Relaxed structures: GeSi4C5

One point defect at a time was put into GeSi4C5: Si-on-C antisite (site 3 of 5); Si vacancy (site 3 of 4). The perfect cell has 40 atoms. Its lattice was held, and the atoms relaxed.

A neutral Si-on-C antisite (site 3 of 5) in GeSi4C5 (R3m), 40-atom cell, relaxed in PBE (GPAW):
{"group": "R3m", "cell": {"a": 6.262, "c": 38.472}, "sites": [["C", "3a", 0, 0, 0.1338], ["C", "3a", 0, 0, 0.5969], ["C", "3a", 0, 0, 0.8685], ["C", "3a", 0, 0, 0.9981], ["C", "9b", 0.0008, 0.5004, 0.4023], ["C", "9b", 0.0019, 0.5009, 0.8667], ["C", "9b", 0.1668, 0.3337, 0.9322], ["C", "9b", 0.1697, 0.3395, 0.329], ["C", "9b", 0.1708, 0.3416, 0.4699], ["Ge", "3a", 0, 0, 0.0506], ["Ge", "9b", 0.18, 0.36, 0.3803], ["Si", "3a", 0, 0, 0.1834], ["Si", "3a", 0, 0, 0.4034], ["Si", "3a", 0, 0, 0.4597], ["Si", "3a", 0, 0, 0.6455], ["Si", "3a", 0, 0, 0.9169], ["Si", "9b", 0.0008, 0.5004, 0.6481], ["Si", "9b", 0.0016, 0.5008, 0.9158], ["Si", "9b", 0.0017, 0.5009, 0.4516], ["Si", "9b", 0.1691, 0.3381, 0.5186]]}

A neutral Si vacancy (site 3 of 4) in GeSi4C5 (R3m), 40-atom cell, relaxed in PBE (GPAW):
{"group": "R3m", "cell": {"a": 6.262, "c": 38.472}, "sites": [["C", "3a", 0, 0, 0.1339], ["C", "3a", 0, 0, 0.4006], ["C", "3a", 0, 0, 0.5987], ["C", "3a", 0, 0, 0.8693], ["C", "3a", 0, 0, 0.9973], ["C", "9b", 0.0004, 0.5002, 0.8663], ["C", "9b", 0.1672, 0.3344, 0.3311], ["C", "9b", 0.1674, 0.3348, 0.7345], ["C", "9b", 0.1675, 0.3351, 0.9325], ["C", "9b", 0.1957, 0.3913, 0.4695], ["Ge", "3a", 0, 0, 0.0491], ["Ge", "9b", 0.0035, 0.5018, 0.0505], ["Si", "3a", 0, 0, 0.1834], ["Si", "3a", 0, 0, 0.6486], ["Si", "3a", 0, 0, 0.9178], ["Si", "9b", 0.0003, 0.5002, 0.9162], ["Si", "9b", 0.1676, 0.3353, 0.9821], ["Si", "9b", 0.169, 0.338, 0.5179], ["Si", "9b", 0.17, 0.34, 0.7827]]}
